Crystal record: LaScB2Te6 (R-3)

This crystal was derived from LuScB2S6 (R-3; itself made from LuBO3 by substitution) by replacing Lu by La, then replacing S by Te.

Method
The geometry is from r2SCAN (VASP, 520 eV cutoff) under symmetry constraints. Single-point runs followed with vdW-DF-cx (Quantum ESPRESSO). Values from PBEsol (VASP) and the machine-learned potential MACE-MPA-0 follow a separate relaxation.

Computing times, on virtual CPUs of a shared Intel Xeon server
Method | k-points | One run
r2SCAN (VASP) | 5×5×5 | not given
PBEsol (VASP) | 5×5×5 | not given
vdW-DF-cx (Quantum ESPRESSO) | 5×5×5 | 10 min on 2 CPUs
SCAN (VASP) | 5×5×5 | not given
MACE-MPA-0 | n/a | under 1 s on 1 CPU
One run is the wall time to compute the 10-atom cell from scratch, at fixed geometry with those k-points, plus any analysis of its bands, orbitals and charges, which differs between methods.

Spin-orbit coupling is left out of the properties listed below, though the crystal holds Te.

Structure
Trigonal, R-3 (No. 148, hexagonal axes), with a = 7.068 Å, c = 22.441 Å
B 6c (0, 0, 0.2420)
Te 18f (0.0207, 0.3159, 0.2444)
Sc 3b (0, 0, 1/2)
La 3a (0, 0, 0)

La has 6 Te at 3.25 Å; Sc has 6 Te at 2.93 Å; B has 3 Te at 2.16 Å.

Properties
Property | r2SCAN | PBEsol | MACE-MPA-0 | vdW-DF-cx
Band gap (eV) | 1.09 | 0.73 | n/a | 0.78
Formation energy (eV/atom) | −0.548 | −0.334 | −0.416 | n/a
Volume per atom (Å³) | 32.36 | 31.16 | 32.84 | n/a
Bulk modulus (GPa) | n/a | n/a | 24 | n/a
Harmonic-mean hole mass (m_e) | 0.40 | 0.35 | n/a | n/a

In r2SCAN the gap is indirect; the valence edge is mainly Te p; the conduction edge is mainly Sc d and La d. r2SCAN in the program GPAW has no result, as it didn't converge within the allowed steps.

Stability
At 0 K, MACE-MPA-0 finds a vibration that is very soft or unstable.